Relaxed structures: LiAlO2

Biaxial strain was applied to LiAlO2 in the (11-20) plane. Positive strain is tensile. Indices refer to the conventional cell of the ordered crystal (R-3m). On the cubic axes of the simpler crystal in which Li and Al aren't told apart, (11-20) is of the type {110}. The atoms and the rest of the lattice relaxed, so that the only stress is the imposed one.

LiAlO2 (R-3m), relaxed in LDA (VASP):
{"group": "R-3m", "cell": {"a": 2.779, "c": 13.966}, "sites": [["Al", "3b", 0, 0, 0.5], ["Li", "3a", 0, 0, 0], ["O", "6c", 0, 0, 0.2394]]}

LiAlO2 (R-3m), -0.5% biaxial strain in the (11-20) plane, relaxed in LDA (VASP):
{"group": "C2/m", "cell": {"a": 4.789, "b": 2.783, "c": 4.9, "beta": 109.01}, "sites": [["Al", "2d", 0, 0.5, 0.5], ["Li", "2a", 0, 0, 0], ["O", "4i", 0.2397, 0, 0.719]]}

LiAlO2 (R-3m), -0.5% biaxial strain in the (11-20) plane, relaxed in PBEsol (CP2K):
{"group": "C2/m", "cell": {"a": 4.848, "b": 2.817, "c": 4.988, "beta": 108.91}, "sites": [["Al", "2d", 0, 0.5, 0.5], ["Li", "2a", 0, 0, 0], ["O", "4i", 0.2393, 0, 0.7177]]}

LiAlO2 (R-3m), +0.5% biaxial strain in the (11-20) plane, relaxed in LDA (VASP):
{"group": "C2/m", "cell": {"a": 4.837, "b": 2.775, "c": 4.949, "beta": 109.01}, "sites": [["Al", "2d", 0, 0.5, 0.5], ["Li", "2a", 0, 0, 0], ["O", "4i", 0.2391, 0, 0.7172]]}

LiAlO2 (R-3m), +0.5% biaxial strain in the (11-20) plane, relaxed in PBEsol (CP2K):
{"group": "C2/m", "cell": {"a": 4.897, "b": 2.809, "c": 5.038, "beta": 108.91}, "sites": [["Al", "2d", 0, 0.5, 0.5], ["Li", "2a", 0, 0, 0], ["O", "4i", 0.2386, 0, 0.716]]}

LiAlO2 (R-3m), +1% biaxial strain in the (11-20) plane, relaxed in LDA (VASP):
{"group": "C2/m", "cell": {"a": 4.861, "b": 2.771, "c": 4.973, "beta": 109.01}, "sites": [["Al", "2d", 0, 0.5, 0.5], ["Li", "2a", 0, 0, 0], ["O", "4i", 0.2387, 0, 0.7163]]}

LiAlO2 (R-3m), +1% biaxial strain in the (11-20) plane, relaxed in PBEsol (CP2K):
{"group": "C2/m", "cell": {"a": 4.921, "b": 2.806, "c": 5.063, "beta": 108.91}, "sites": [["Al", "2d", 0, 0.5, 0.5], ["Li", "2a", 0, 0, 0], ["O", "4i", 0.2382, 0, 0.7151]]}

LiAlO2 (R-3m), +1% biaxial strain in the (11-20) plane, other dimensions held, relaxed in LDA (VASP):
{"group": "C2/m", "cell": {"a": 4.861, "b": 2.779, "c": 4.973, "beta": 109.01}, "sites": [["Al", "2d", 0, 0.5, 0.5], ["Li", "2a", 0, 0, 0], ["O", "4i", 0.2387, 0, 0.7162]]}

LiAlO2 (R-3m), +1% biaxial strain in the (11-20) plane, other dimensions held, relaxed in PBEsol (CP2K):
{"group": "C2/m", "cell": {"a": 4.921, "b": 2.813, "c": 5.063, "beta": 108.91}, "sites": [["Al", "2d", 0, 0.5, 0.5], ["Li", "2a", 0, 0, 0], ["O", "4i", 0.2381, 0, 0.715]]}
